Relaxed structures from a DFT study of Sn on W's site in WO3 (P21/c)

They can include metastable forms and reference structures, such as a clean host or a free molecule. Learned potentials proposed many of the starting structures, and made any amorphous part.

A periodic cell (O48SnW15, charge -2), relaxed in r2SCAN:
64
Lattice="0 -10.3897 0 10.5708 0 0.0118 5.0934 -5.1948 7.7434" pbc="T T T"
O 3.974 -6.824 0.035
O 9.258 -6.835 0.035
O 4 -1.678 0.026
O 9.247 -1.674 0.032
O 2.42 -10.738 1.599
O 10.166 -10.199 1.627
O 7.648 -10.614 1.709
O 4.999 -10.16 1.694
W 6.536 -9.203 1.666
Sn 1.27 -9.107 1.718
O 2.401 -5.428 1.681
O 7.693 -5.361 1.706
O 5.022 -4.962 1.711
O 10.294 -4.961 1.694
W 1.272 -4.005 1.665
W 6.551 -3.889 1.74
W 3.828 -11.747 2.198
W 9.303 -11.717 2.204
O 2.889 -7.986 2.212
O 8.07 -8.006 2.191
O 5.522 -7.547 2.184
O 10.727 -7.485 2.215
W 3.989 -6.557 2.216
W 9.172 -6.559 2.217
O 2.811 -2.884 2.234
O 8.076 -2.764 2.198
O 5.443 -2.359 2.176
O 10.788 -2.396 2.198
O 6.497 -9.425 3.832
O 11.78 -4.257 3.846
O 3.82 -11.311 3.911
O 9.241 -11.333 3.929
O 11.794 -9.476 3.872
O 9.127 -6.156 3.934
O 3.907 -6.149 3.932
O 6.51 -4.2 3.884
O 4.852 -13.184 5.478
O 12.85 -12.783 5.549
O 7.616 -12.734 5.474
W 6.458 -9.01 5.543
O 10.189 -8.034 5.547
O 7.582 -7.598 5.548
O 12.869 -7.598 5.547
W 6.446 -14.124 5.648
O 10.189 -13.231 5.579
W 11.738 -9.007 5.574
O 4.905 -8.034 5.56
W 11.742 -3.822 5.552
O 7.97 -10.199 6.048
W 9.134 -11.614 6.067
W 14.42 -11.614 6.07
O 5.365 -10.607 6.057
O 10.652 -10.608 6.097
O 13.244 -10.207 6.089
W 9.13 -6.409 6.074
W 14.429 -6.414 6.078
O 5.351 -5.418 6.069
O 10.659 -5.424 6.063
O 7.982 -5.023 6.059
O 13.247 -5.013 6.062
O 6.417 -13.878 7.519
O 11.696 -13.979 7.692
O 6.426 -8.778 7.693
O 11.689 -8.752 7.732

A periodic cell (O48SnW15), relaxed in r2SCAN:
64
Lattice="0 -10.3897 0 10.5708 0 0.0118 5.0934 -5.1948 7.7434" pbc="T T T"
O 3.931 -6.754 0.14
O 9.145 -1.61 0.061
O 2.189 -9.355 0.273
O 2.243 -10.69 1.137
O 7.646 -5.355 1.619
W 1.193 -3.923 1.644
O 7.546 -10.563 1.718
O 4.875 -10.058 1.656
O 10.097 -10.128 1.739
W 6.475 -9.114 1.654
O 2.388 -5.285 1.744
O 4.998 -4.872 1.732
O 10.233 -4.915 1.67
W 6.569 -3.901 1.657
Sn 11.786 -9.086 2.039
W 3.921 -11.693 2.123
O 8.039 -7.969 2.125
O 10.746 -7.422 2.065
W 9.168 -6.538 2.139
O 2.659 -2.619 2.083
O 5.471 -7.478 2.198
O 7.958 -2.735 2.186
O 10.645 -2.357 2.2
O 5.388 -2.314 2.201
W 9.197 -11.647 2.25
W 3.942 -6.475 2.289
O 2.819 -7.869 2.454
O 6.438 -9.364 3.805
O 6.506 -4.234 3.847
O 11.745 -4.145 3.813
O 3.796 -11.312 3.854
O 11.864 -9.674 3.941
O 9.165 -6.213 3.859
O 9.086 -11.378 3.987
O 3.972 -6.009 3.995
O 12.877 -12.775 5.531
W 6.406 -8.978 5.523
O 10.259 -8.09 5.457
O 12.898 -7.61 5.513
W 11.69 -3.768 5.528
O 10.158 -13.193 5.596
O 4.902 -7.957 5.567
O 7.633 -7.657 5.558
W 6.631 -4.029 5.574
O 4.982 -13.277 5.689
W 11.922 -9.125 5.654
O 7.568 -12.889 5.778
O 8.03 -5.168 5.846
W 3.963 -11.789 6.013
O 5.336 -10.605 5.988
W 9.304 -6.607 5.99
O 10.687 -5.429 5.978
O 7.895 -10.233 6.073
O 13.276 -10.228 6.119
W 14.384 -6.356 6.118
O 13.224 -4.974 6.067
W 9.089 -11.579 6.165
O 10.607 -10.598 6.152
O 5.37 -5.383 6.227
O 11.637 -13.935 7.679
O 14.343 -12.021 7.75
O 6.341 -8.764 7.665
O 11.669 -8.696 7.673
O 9.23 -6.89 7.716

A periodic cell (O48SnW15, charge +2), relaxed in r2SCAN:
64
Lattice="0 -10.3897 0 10.5708 0 0.0118 5.0934 -5.1948 7.7434" pbc="T T T"
O 3.841 -6.805 0.038
O 9.46 -6.812 0.09
O 4.172 -1.579 0.05
O 3.041 -9.072 0.826
O 2.483 -10.319 1.342
O 10.119 -10.117 1.496
O 7.644 -5.363 1.509
W 6.524 -9.156 1.644
W 1.197 -3.946 1.631
O 7.606 -10.603 1.654
O 2.327 -5.375 1.669
O 4.98 -4.895 1.678
W 6.677 -3.862 1.682
O 5.011 -10.202 1.846
O 10.209 -4.912 1.809
O 2.656 -2.631 1.949
O 2.815 -8.166 1.993
O 8.033 -7.952 2.029
O 5.398 -7.538 2.085
W 4.022 -6.366 2.088
O 10.669 -2.338 2.149
W 3.973 -11.768 2.216
W 9.247 -11.62 2.166
W 9.144 -6.503 2.219
O 8.027 -2.763 2.204
Sn 11.588 -9.134 2.28
O 10.715 -7.411 2.42
O 5.4 -2.442 2.35
O 6.563 -4.413 3.726
O 6.555 -9.275 3.782
O 3.799 -6.182 3.823
O 11.846 -4.058 3.786
O 3.694 -11.422 3.915
O 9.162 -11.264 3.882
O 8.897 -6.158 3.914
O 11.774 -9.803 4.082
W 6.592 -3.994 5.414
O 10.18 -13.116 5.505
O 7.568 -12.872 5.524
W 6.381 -8.961 5.503
O 4.865 -7.962 5.481
O 12.861 -7.657 5.504
W 11.675 -3.763 5.51
O 10.22 -8.024 5.551
O 4.988 -13.274 5.651
O 12.891 -12.796 5.709
O 7.571 -7.601 5.694
W 11.898 -9.141 5.772
O 5.296 -10.589 5.888
O 10.564 -5.356 5.865
O 7.85 -10.237 6.002
O 13.154 -5.037 6.004
W 14.533 -11.798 6.099
W 9.06 -11.569 6.071
W 9.226 -6.576 6.054
W 14.359 -6.381 6.052
O 5.298 -5.36 6.08
O 7.882 -5.053 6.116
O 10.534 -10.554 6.254
O 13.238 -10.247 6.252
O 6.231 -8.846 7.647
O 11.54 -14.045 7.663
O 11.647 -8.597 7.721
O 14.257 -6.835 7.741

A periodic cell (O48SnW15, charge -1, atomic moments summing to 0.8 μB), relaxed in r2SCAN:
64
Lattice="0 -10.3897 0 10.5708 0 0.0118 5.0934 -5.1948 7.7434" pbc="T T T"
O 3.98 -6.811 0.04
O 9.252 -6.828 0.044
O 9.248 -1.661 0.029
O 3.981 -1.643 0.026
O 2.417 -10.739 1.607
O 10.166 -10.192 1.63
O 7.654 -10.613 1.711
O 5.004 -10.177 1.702
W 6.539 -9.202 1.668
Sn 1.271 -9.118 1.748
O 2.405 -5.423 1.686
O 7.694 -5.357 1.708
O 5.029 -4.96 1.708
O 10.289 -4.967 1.692
W 1.263 -4.017 1.661
W 6.556 -3.891 1.725
W 3.831 -11.749 2.196
W 9.31 -11.713 2.203
O 2.89 -7.989 2.207
O 8.071 -8.008 2.189
O 5.524 -7.554 2.184
O 10.733 -7.482 2.216
W 3.997 -6.565 2.213
W 9.173 -6.565 2.22
O 2.805 -2.872 2.225
O 8.064 -2.758 2.191
O 5.438 -2.359 2.165
O 10.777 -2.401 2.192
O 6.496 -9.424 3.832
O 11.78 -4.248 3.842
O 3.838 -11.349 3.924
O 9.236 -11.348 3.93
O 11.786 -9.483 3.88
O 3.913 -6.152 3.929
O 9.125 -6.164 3.94
O 6.497 -4.18 3.856
O 4.867 -13.203 5.517
O 7.618 -12.753 5.491
W 6.457 -9.011 5.541
O 12.866 -7.592 5.54
W 11.746 -3.816 5.548
W 6.455 -14.137 5.645
O 10.193 -13.227 5.583
O 12.858 -12.78 5.556
W 11.732 -8.996 5.574
O 4.903 -8.033 5.562
O 10.179 -8.031 5.559
O 7.58 -7.596 5.554
O 7.969 -10.207 6.038
O 7.969 -5.013 6.024
W 9.146 -11.606 6.071
W 14.404 -11.59 6.082
O 5.36 -10.612 6.057
O 10.659 -10.603 6.1
O 13.249 -10.19 6.091
W 9.134 -6.412 6.061
W 14.428 -6.414 6.071
O 5.357 -5.408 6.056
O 10.648 -5.42 6.057
O 13.244 -5.018 6.054
O 6.426 -13.886 7.533
O 11.695 -13.991 7.694
O 6.424 -8.792 7.692
O 11.694 -8.745 7.719

A periodic cell (O48SnW15, charge +1, atomic moments summing to 0.8 μB), relaxed in r2SCAN:
64
Lattice="0 -10.3897 0 10.5708 0 0.0118 5.0934 -5.1948 7.7434" pbc="T T T"
O 3.797 -6.907 0.065
O 9.322 -6.818 0.097
O 3.991 -1.644 0.057
O 9.182 -1.641 0.052
O 10.649 -9.532 0.558
O 4.975 -4.991 1.502
O 2.497 -10.646 1.661
O 8.012 -10.441 1.737
O 5.195 -10.249 1.709
W 6.562 -9.069 1.689
O 7.687 -5.338 1.662
O 10.308 -4.913 1.724
W 6.455 -3.99 1.655
W 1.259 -3.893 1.679
O 2.389 -5.409 1.779
O 10.782 -2.212 2.017
O 5.514 -7.542 2.062
W 9.076 -11.88 2.245
W 3.892 -11.736 2.223
Sn 11.951 -9.104 2.186
O 8.087 -7.907 2.235
W 3.903 -6.507 2.208
O 2.805 -2.836 2.224
O 5.465 -2.428 2.195
W 9.234 -6.503 2.259
O 2.969 -8.018 2.435
O 10.765 -7.5 2.366
O 8.046 -2.89 2.377
O 6.521 -9.399 3.81
O 6.397 -4.351 3.759
O 11.717 -4.147 3.827
O 9.242 -11.414 3.936
O 3.872 -11.345 3.933
O 4.012 -6.091 3.901
O 11.603 -9.72 4.021
O 9.096 -6.065 3.955
W 6.395 -3.851 5.443
O 4.884 -13.241 5.55
O 7.56 -12.879 5.5
W 6.499 -9.048 5.531
O 12.88 -7.684 5.459
O 12.897 -12.819 5.581
O 4.911 -8.044 5.592
O 10.193 -7.99 5.587
O 7.599 -7.613 5.557
W 11.776 -3.843 5.555
O 10.207 -13.207 5.665
W 11.684 -8.999 5.692
O 5.334 -10.599 6.045
O 7.911 -10.283 5.985
O 13.198 -5.105 5.968
W 9.136 -11.681 6.121
W 14.406 -11.605 6.131
W 14.441 -6.487 6.076
W 9.082 -6.373 6.113
O 5.333 -5.443 6.054
O 10.591 -5.376 6.077
O 7.871 -5.014 6.145
O 13.202 -10.252 6.155
O 10.557 -10.588 6.286
O 6.231 -14.03 7.725
O 11.788 -14.006 7.706
O 6.473 -8.812 7.696
O 11.732 -8.663 7.703

A periodic cell (O48SnW15, charge -3, atomic moments summing to 1 μB), relaxed in r2SCAN:
64
Lattice="0 -10.3897 0 10.5708 0 0.0118 5.0934 -5.1948 7.7434" pbc="T T T"
O 3.988 -6.825 0.043
O 9.263 -6.835 0.042
O 4.012 -1.681 0.037
O 9.253 -1.683 0.044
O 2.41 -10.729 1.583
O 10.159 -10.183 1.631
O 7.64 -10.622 1.69
O 4.992 -10.151 1.697
W 6.539 -9.2 1.67
Sn 1.265 -9.087 1.717
O 2.39 -5.429 1.668
O 7.677 -5.362 1.696
O 5.013 -4.949 1.715
O 10.28 -4.947 1.694
W 1.27 -4.004 1.668
W 6.546 -3.87 1.745
W 3.819 -11.733 2.186
W 9.303 -11.708 2.196
O 2.892 -7.982 2.204
O 8.073 -8.01 2.177
O 5.528 -7.538 2.194
O 10.723 -7.467 2.228
W 3.996 -6.551 2.206
W 9.161 -6.545 2.208
O 2.81 -2.879 2.219
O 8.08 -2.766 2.195
O 10.788 -2.383 2.207
O 5.44 -2.346 2.191
O 11.797 -9.48 3.846
O 6.507 -9.435 3.817
O 11.787 -4.266 3.827
O 3.789 -11.302 3.896
O 9.217 -11.325 3.917
O 3.89 -6.142 3.918
O 9.094 -6.143 3.919
O 6.519 -4.189 3.876
O 4.905 -13.134 5.475
O 7.641 -12.756 5.509
W 6.46 -9.094 5.546
O 10.234 -7.984 5.533
O 10.245 -13.184 5.576
O 12.874 -12.799 5.564
W 11.724 -9.084 5.568
O 4.953 -7.99 5.558
O 7.6 -7.611 5.566
O 12.887 -7.611 5.559
W 11.743 -3.903 5.553
W 6.425 -3.835 5.668
O 5.33 -10.579 6.025
O 5.306 -5.387 6.046
O 10.621 -5.396 6.032
W 9.094 -11.691 6.055
W 14.373 -11.677 6.061
O 10.624 -10.569 6.07
O 7.966 -10.196 6.05
O 13.237 -10.196 6.088
W 9.086 -6.476 6.067
W 14.39 -6.497 6.069
O 7.973 -5.026 6.064
O 13.238 -5.02 6.064
O 6.409 -13.862 7.527
O 11.689 -13.977 7.699
O 6.415 -8.775 7.7
O 11.68 -8.733 7.744

A periodic cell (O120SnW39, charge -2), relaxed in r2SCAN:
160
Lattice="5.0934 -10.3897 7.7434 -10.3788 -5.1948 -7.7494 5.4774 -10.3897 -7.7316" pbc="T T T"
Sn -3.64 -14.314 -13.748
O -1.027 -16.585 -11.564
O -3.697 -14.633 -11.605
O -6.354 -11.344 -11.556
O -2.591 -17.994 -9.951
W 1.537 -14.191 -9.953
O 0.008 -18.407 -9.901
W -3.746 -14.197 -9.896
O -5.276 -13.203 -9.892
O -0.003 -13.208 -9.917
O -2.598 -12.795 -9.905
W -1.058 -21.989 -9.409
O -2.231 -20.581 -9.418
W -1.063 -16.797 -9.413
O -4.822 -15.802 -9.394
O 0.462 -15.809 -9.441
O -2.219 -15.395 -9.414
W -6.361 -11.6 -9.404
W -1.062 -11.595 -9.4
O -4.831 -10.608 -9.437
O 0.464 -10.603 -9.404
O -7.52 -10.199 -9.412
O -2.22 -10.202 -9.449
O 1.525 -19.162 -7.786
O 1.502 -13.972 -7.809
O -3.774 -8.775 -7.819
O -1.127 -22.407 -7.705
O -1.122 -17.201 -7.702
O -3.769 -13.98 -7.706
O -6.414 -12.024 -7.699
O -1.154 -12 -7.694
O 4.142 -12.047 -7.709
O -6.396 -6.86 -7.724
O -0.088 -20.548 -6.06
W 1.448 -19.577 -6.077
O 5.194 -15.376 -6.067
W 1.487 -14.312 -6.082
O -5.383 -10.178 -6.092
O 5.072 -10.213 -6.075
O -0.111 -10.137 -6.082
W 1.442 -9.188 -6.083
W -3.889 -9.122 -6.095
O -7.941 -5.533 -6.086
O -5.343 -5.003 -6.058
O 2.614 -20.977 -6.04
O -2.665 -15.77 -6
O 2.598 -15.776 -6.046
O -0.062 -15.367 -6.033
W -3.839 -14.387 -5.97
O 2.54 -10.609 -6.023
O -2.695 -10.547 -6.019
O -2.3 -18.35 -5.571
O 0.395 -17.972 -5.571
O 2.943 -13.173 -5.595
O 0.332 -12.757 -5.606
O -2.305 -7.969 -5.562
O 2.957 -7.976 -5.553
O -4.902 -7.584 -5.617
O 0.376 -7.558 -5.572
W -6.548 -6.574 -5.557
O 3.07 -23.574 -5.526
O 0.352 -23.077 -5.528
W -1.187 -22.151 -5.524
O 2.977 -18.381 -5.547
W 4.106 -16.96 -5.535
W -1.119 -16.943 -5.536
O -2.332 -13.139 -5.499
O -4.939 -12.758 -5.526
O 5.657 -12.806 -5.535
W -6.451 -11.76 -5.534
W -1.195 -11.732 -5.53
W 4.188 -11.719 -5.537
O -7.564 -8.093 -5.528
W -1.154 -6.575 -5.536
O 1.411 -19.82 -3.925
O -3.881 -14.588 -3.873
O 1.402 -14.59 -3.915
O 6.675 -14.645 -3.907
O -3.903 -9.407 -3.921
O 1.382 -9.402 -3.921
O -3.895 -4.22 -3.931
O 4.11 -21.739 -3.814
O -1.171 -16.578 -3.819
O 4.077 -16.56 -3.821
O 4.082 -11.392 -3.804
O -6.535 -11.294 -3.841
O -1.159 -11.309 -3.821
O -1.203 -6.165 -3.821
O -5.501 -13.152 -2.266
O -2.75 -12.738 -2.264
W 1.347 -19.394 -2.217
W 6.644 -19.391 -2.196
O -0.176 -18.412 -2.21
O 5.101 -18.404 -2.164
O -2.779 -17.994 -2.204
O 2.505 -17.994 -2.196
O 7.776 -17.977 -2.188
W 1.346 -14.2 -2.204
W 6.643 -14.208 -2.204
O -0.177 -13.196 -2.175
O 5.107 -13.209 -2.166
O 2.504 -12.802 -2.169
W -3.934 -8.998 -2.215
W 1.347 -9.008 -2.209
O -0.179 -8.004 -2.17
O -2.785 -7.592 -2.208
O 2.506 -7.604 -2.188
W 1.352 -3.802 -2.21
O -0.186 -2.822 -2.199
O -2.797 -2.409 -2.216
W -3.939 -14.117 -2.092
O 8.147 -20.592 -1.693
W -1.251 -16.787 -1.678
W 4.031 -16.8 -1.662
O -5.035 -15.806 -1.716
O 0.294 -15.809 -1.684
O 5.557 -15.804 -1.671
O -2.381 -15.4 -1.725
O 2.879 -15.398 -1.699
W -1.257 -11.591 -1.678
W 4.032 -11.609 -1.664
O -5.014 -10.596 -1.684
O 0.288 -10.592 -1.671
O -2.402 -10.178 -1.698
O 2.877 -10.202 -1.712
W -1.259 -6.399 -1.674
O 0.267 -5.404 -1.678
O -2.418 -5.002 -1.706
O -3.959 -13.922 -0.223
O 1.315 -13.973 -0.053
O 6.598 -13.931 -0.05
O 1.346 -8.75 -0.05
O 6.621 -19.158 -0.05
O 3.962 -17.202 0.048
O -1.32 -11.999 0.031
O -1.337 -6.818 0.032
O 1.313 -3.553 -0.046
O 3.955 -12.006 0.05
O 2.376 -5.429 1.646
O 2.434 -15.76 1.689
O 7.699 -15.748 1.669
O 5.032 -15.354 1.688
W 1.244 -14.383 1.659
W 6.549 -14.339 1.66
O 2.407 -10.572 1.694
O -0.263 -10.152 1.662
O 5.004 -10.176 1.726
W 1.264 -9.154 1.66
W 1.256 -3.999 1.655
O 2.791 -13.186 2.188
O 5.466 -12.757 2.189
O 0.226 -12.743 2.156
W -1.322 -11.764 2.205
W 3.92 -11.775 2.212
O 2.777 -7.982 2.214
O 0.171 -7.564 2.156
O 6.512 -14.614 3.828
O 1.198 -9.411 3.824
O 3.854 -11.373 3.92
W 3.847 -11.598 6.067

A periodic cell (O120SnW39), relaxed in r2SCAN:
160
Lattice="5.0934 -10.3897 7.7434 -10.3788 -5.1948 -7.7494 5.4774 -10.3897 -7.7316" pbc="T T T"
Sn -3.703 -14.287 -13.452
O -1.072 -16.487 -11.658
O -3.713 -14.823 -11.527
O -6.345 -11.355 -11.545
O 0.043 -18.41 -9.969
O -2.547 -18.008 -9.97
W 1.6 -14.248 -9.961
O -2.567 -12.827 -9.961
O -5.253 -13.21 -9.911
O 0.041 -13.217 -9.905
W -3.731 -14.196 -9.845
O -2.216 -20.637 -9.5
O 0.481 -15.817 -9.479
W -1.005 -22.064 -9.378
W -1.045 -16.81 -9.444
O -2.196 -15.414 -9.39
W -0.986 -11.663 -9.385
W -6.361 -11.592 -9.401
O -4.826 -10.62 -9.438
O -2.214 -10.258 -9.415
O -7.528 -10.219 -9.418
O -4.823 -15.797 -9.305
O 0.485 -10.611 -9.343
O 1.541 -19.196 -7.801
O 1.547 -13.971 -7.806
O -3.721 -13.949 -7.796
O -3.77 -8.78 -7.796
O -6.32 -6.872 -7.77
O -1.203 -22.345 -7.661
O -1.075 -17.228 -7.737
O -1.126 -12.059 -7.683
O 4.112 -12.067 -7.687
O -6.417 -12 -7.693
O -8.087 -5.501 -6.511
W 1.464 -19.601 -6.091
O 2.62 -15.796 -6.059
O -0.049 -15.37 -6.07
O 5.221 -15.389 -6.057
W -3.819 -14.376 -6.078
W 1.531 -14.338 -6.086
O -2.685 -10.584 -6.062
O 5.046 -10.182 -6.085
W -3.814 -9.179 -6.084
W 1.427 -9.199 -6.053
O 2.622 -21.014 -6.03
O -0.085 -20.529 -6.044
O -2.664 -15.757 -6.022
O 2.524 -10.621 -6.012
O -5.359 -10.154 -6.034
O -0.13 -10.163 -6.031
O 0.352 -23.011 -5.613
O 3.009 -18.404 -5.561
O -2.285 -18.343 -5.618
O 0.438 -17.979 -5.601
W -1.068 -16.956 -5.584
O 2.936 -13.17 -5.559
O -4.9 -12.758 -5.63
O 0.347 -12.781 -5.563
O 5.62 -12.804 -5.55
O -7.659 -7.88 -5.623
O -2.338 -7.946 -5.565
O -4.941 -7.556 -5.573
O 0.351 -7.571 -5.554
W -6.425 -6.54 -5.633
W -1.243 -22.125 -5.521
W 4.128 -16.982 -5.529
O -2.334 -13.175 -5.529
W -6.422 -11.77 -5.527
W -1.157 -11.785 -5.498
W 4.175 -11.701 -5.515
O 2.947 -7.986 -5.519
W -1.151 -6.553 -5.54
O 3.058 -23.568 -5.271
O 1.47 -19.857 -3.925
O -1.1 -16.626 -3.866
O -3.973 -14.567 -3.913
O 1.399 -14.624 -3.926
O 6.69 -14.6 -3.923
O -3.852 -9.435 -3.93
O 1.387 -9.436 -3.9
O -3.888 -4.238 -3.942
O 4.17 -21.667 -3.764
O 4.075 -16.577 -3.818
O -6.408 -11.457 -3.794
O -1.232 -11.417 -3.782
O 4.121 -11.365 -3.788
O -1.205 -6.165 -3.828
W 1.449 -19.474 -2.212
W 6.655 -19.403 -2.18
O -0.131 -18.464 -2.231
O 5.135 -18.4 -2.153
O -2.742 -18.048 -2.22
O 2.541 -18.034 -2.191
O 7.843 -18.04 -2.18
W -3.851 -14.36 -2.187
W 1.376 -14.197 -2.225
W 6.708 -14.241 -2.208
O -0.169 -13.221 -2.153
O 2.534 -12.82 -2.22
W 1.397 -9.051 -2.186
W -3.911 -9.026 -2.221
O -0.147 -8.021 -2.151
O -2.742 -7.646 -2.201
O 2.53 -7.638 -2.186
W 1.355 -3.807 -2.223
O -0.178 -2.816 -2.19
O -2.756 -2.428 -2.236
O 5.151 -13.207 -2.138
O -2.766 -12.919 -2.005
O -2.371 -15.534 -1.939
O -5.374 -13.269 -1.892
O 8.162 -20.619 -1.663
W -1.125 -16.91 -1.741
W 4.044 -16.797 -1.66
O 0.314 -15.817 -1.689
O 5.557 -15.8 -1.686
O 2.874 -15.411 -1.699
O -5.018 -10.606 -1.666
O -2.435 -10.275 -1.683
O 2.868 -10.25 -1.701
W -1.21 -6.453 -1.671
O 0.276 -5.418 -1.694
O -2.409 -5.039 -1.722
O -4.992 -15.835 -1.591
W 4.082 -11.652 -1.641
W -1.243 -11.644 -1.598
O 0.254 -10.617 -1.644
O 6.631 -13.96 -0.06
O 1.355 -13.927 -0.057
O 1.306 -3.588 -0.064
O 6.612 -19.165 -0.016
O 1.347 -8.774 -0.038
O -1.299 -6.83 0.042
O 3.971 -17.195 0.051
O -1.296 -12.026 0.117
O 3.936 -12.046 0.067
O -3.055 -14.627 0.319
O -0.304 -15.317 1.611
W 1.254 -14.34 1.644
W 1.249 -3.973 1.649
O 2.404 -15.743 1.684
O 7.684 -15.742 1.72
O 5.023 -15.345 1.683
W 6.538 -14.304 1.66
O 2.433 -10.563 1.72
O -0.251 -10.152 1.695
O 5.031 -10.168 1.661
W 1.257 -9.159 1.674
O 2.447 -5.343 1.735
O 2.793 -13.167 2.228
O 0.226 -12.74 2.195
O 5.48 -12.741 2.168
W 3.921 -11.752 2.224
O 2.792 -7.963 2.202
O 0.205 -7.565 2.185
W -1.332 -11.773 2.276
O 6.494 -14.602 3.811
O 1.214 -9.43 3.846
O 3.926 -11.329 3.93
W 3.833 -11.632 6.101

A periodic cell (O120SnW39, charge +2), relaxed in r2SCAN:
160
Lattice="5.0934 -10.3897 7.7434 -10.3788 -5.1948 -7.7494 5.4774 -10.3897 -7.7316" pbc="T T T"
Sn -3.894 -14.368 -13.242
O -1.049 -16.481 -11.579
O -6.419 -11.331 -11.551
O -3.623 -14.94 -11.414
O 0.057 -18.386 -9.977
W 1.567 -14.212 -9.963
O -5.234 -13.198 -9.959
O -2.536 -17.983 -9.917
O 0.041 -13.211 -9.945
O -2.571 -12.841 -9.915
W -3.75 -14.191 -9.752
O -4.816 -10.594 -9.473
O -2.211 -10.232 -9.452
W -1.034 -21.979 -9.374
O -2.192 -20.59 -9.418
W -1.037 -16.787 -9.381
O 0.502 -15.8 -9.448
W -6.357 -11.566 -9.4
W -1.03 -11.617 -9.431
O -7.504 -10.187 -9.38
O -4.844 -15.792 -9.254
O -2.182 -15.403 -9.269
O 1.5 -19.177 -7.784
O 1.537 -13.955 -7.795
O -3.792 -13.883 -7.781
O -3.761 -8.747 -7.787
O -1.091 -22.363 -7.662
O -1.019 -17.251 -7.685
O 4.134 -12.099 -7.697
O -6.335 -11.976 -7.691
O -1.068 -12.004 -7.719
O -6.324 -6.832 -7.696
O -7.852 -5.128 -6.416
O 5.033 -10.216 -6.21
O 2.578 -21.041 -6.082
W 1.454 -19.606 -6.08
O -2.678 -15.774 -6.115
O 2.62 -15.792 -6.084
O -0.063 -15.355 -6.052
W -3.827 -14.4 -6.074
W 1.529 -14.351 -6.087
O -2.672 -10.606 -6.119
W 1.43 -9.218 -6.072
W -3.644 -9.103 -6.073
O -5.279 -5.027 -6.055
O -0.109 -20.517 -6.015
O 5.239 -15.389 -6.029
O 2.525 -10.636 -6.038
O -0.132 -10.155 -6
O -5.304 -10.123 -5.994
O 3.013 -23.756 -5.805
O 2.991 -18.404 -5.585
O -2.286 -18.338 -5.594
O -2.315 -13.196 -5.588
O 0.368 -12.781 -5.557
O 2.966 -7.985 -5.573
O -2.273 -7.946 -5.614
O -7.692 -7.789 -5.631
O 0.37 -23.004 -5.473
W -1.253 -22.114 -5.519
O 0.407 -17.964 -5.509
W 4.133 -16.995 -5.535
W -1.052 -16.913 -5.543
O 2.949 -13.181 -5.539
O -4.897 -12.772 -5.539
O 5.613 -12.802 -5.519
W -1.145 -11.807 -5.536
W 4.145 -11.746 -5.51
W -6.282 -11.605 -5.54
O -4.919 -7.614 -5.471
O 0.394 -7.563 -5.541
W -6.354 -6.569 -5.533
W -1.034 -6.463 -5.547
O -3.878 -14.671 -3.985
O 3.981 -21.871 -3.887
O 1.454 -19.811 -3.927
O 1.424 -14.636 -3.931
O 6.756 -14.572 -3.921
O -3.786 -9.42 -3.929
O 1.443 -9.393 -3.916
O -3.845 -4.231 -3.936
O 4.055 -16.572 -3.832
O -1.216 -16.532 -3.838
O -6.452 -11.377 -3.808
O -1.266 -11.428 -3.819
O 4.109 -11.323 -3.805
O -1.197 -6.153 -3.83
W -3.92 -14.298 -2.285
W 1.393 -19.401 -2.221
W 6.672 -19.377 -2.198
O -0.137 -18.383 -2.207
O 5.159 -18.377 -2.2
O -2.738 -18.008 -2.173
O 2.557 -18.015 -2.17
W 1.372 -14.204 -2.23
W 6.67 -14.177 -2.214
O -0.157 -13.211 -2.196
O 5.154 -13.168 -2.185
O 2.538 -12.819 -2.21
W -3.912 -8.999 -2.227
W 1.371 -9.008 -2.205
O -0.144 -8.001 -2.186
O -2.738 -7.612 -2.165
W 1.358 -3.796 -2.21
O -0.148 -2.778 -2.217
O -2.744 -2.413 -2.215
O 7.853 -18.004 -2.133
O -5.388 -13.243 -2.073
O -2.777 -12.903 -2.06
O 2.54 -7.616 -2.135
O 5.568 -21.001 -1.784
W -1.216 -16.824 -1.659
W 4.064 -16.78 -1.667
O 0.278 -15.788 -1.692
O 5.583 -15.769 -1.719
O -2.436 -15.439 -1.656
O 2.881 -15.412 -1.684
W -1.241 -11.614 -1.689
O -4.984 -10.602 -1.702
O 0.269 -10.608 -1.736
O -2.406 -10.235 -1.694
O 2.861 -10.229 -1.665
W -1.233 -6.407 -1.662
O 0.292 -5.397 -1.719
O -2.386 -5.007 -1.686
O 8.169 -20.605 -1.641
O -4.984 -15.777 -1.584
W 4.031 -11.617 -1.615
O 1.349 -13.949 -0.051
O 1.286 -3.566 -0.05
O 6.568 -19.203 -0.041
O 4.049 -17.178 0.045
O 6.614 -13.913 -0.044
O -1.244 -11.971 0.046
O 1.315 -8.77 -0.03
O -1.261 -6.809 0.047
O 3.92 -12.072 0.077
O -2.225 -14.28 0.791
O 2.47 -15.757 1.657
O 7.678 -15.748 1.666
O 5.048 -15.314 1.731
W 1.314 -14.371 1.651
W 6.619 -14.247 1.672
O 2.42 -10.572 1.694
O 5.013 -10.168 1.651
W 1.458 -9.022 1.7
O 2.48 -5.312 1.705
W 1.257 -3.97 1.659
O -0.238 -10.126 1.806
O 0.17 -12.791 2.147
W -1.195 -11.599 2.111
O 2.833 -7.92 2.106
O 2.779 -13.164 2.247
O 5.466 -12.74 2.197
W 3.921 -11.754 2.23
O 0.192 -7.584 2.201
O 6.553 -14.585 3.826
O 1.317 -9.37 3.82
O 3.918 -11.307 3.928
W 3.83 -11.617 6.105
